Orthorhombic WMoS2O2 from first principles

This crystal was modelled from WMoO4 (P-1; itself made from WO2 by substitution) by replacing 50% of the O by S in an ordered pattern.

VASP relaxed the cell in r2SCAN, with PBE PAW potentials (O, S, Mo_sv, W_sv), a 520 eV cutoff, Gaussian smearing of 0.1 eV. A copy was also relaxed with PBEsol (VASP) and the machine-learned potential PET-MAD-S 1.6.

Computing times, on virtual CPUs of a shared server
Method | k-points | One run
r2SCAN (VASP) | 14×8×8 | not given
r2SCAN (GPAW) | 14×8×8 | 6.8 min on 8 CPUs
PBEsol (VASP) | 14×8×8 | not given
revTPSS (VASP) | 14×8×8 | not given
PET-MAD-S 1.6 | n/a | under 1 s on 1 CPU
One run is the wall time to compute the 6-atom cell from scratch, at fixed geometry with those k-points, plus any analysis of its bands, orbitals and charges, which differs between methods.

The cell's proportions changed by 22% as it relaxed. The density of states is a broadened average over interpolated bands, and can be 20% or more from the value at the Fermi level itself. The formation energy's elemental references include the S8 molecule.

Method | Formation energy (eV/atom) | Volume per atom (Å³) | Bulk modulus (GPa) | Density of states within 0.4 eV of E_F (states/eV per atom)
r2SCAN | −1.158 | 14.39 | n/a | 0.54
PBEsol | −1.139 | 14.08 | n/a | 0.46
PET-MAD-S 1.6 | n/a | 14.42 | 210 | n/a

It has no band gap in r2SCAN, and the states at the Fermi level are mainly Mo d and W d.

At 0 K, PET-MAD-S 1.6 finds it unstable, with imaginary vibration in a supercell of 48 atoms (down to 263i cm⁻¹).

data_WMoS2O2
_symmetry_space_group_name_H-M 'Cmmm'
_symmetry_Int_Tables_number 65
_cell_length_a 6.844
_cell_length_b 8.372
_cell_length_c 3.013
_cell_angle_alpha 90
_cell_angle_beta 90
_cell_angle_gamma 90
loop_
_atom_site_label
_atom_site_fract_x
_atom_site_fract_y
_atom_site_fract_z
S1 0 0.2796 0.5
O1 0.2022 0 0
Mo1 0 0.5 0
W1 0 0 0.5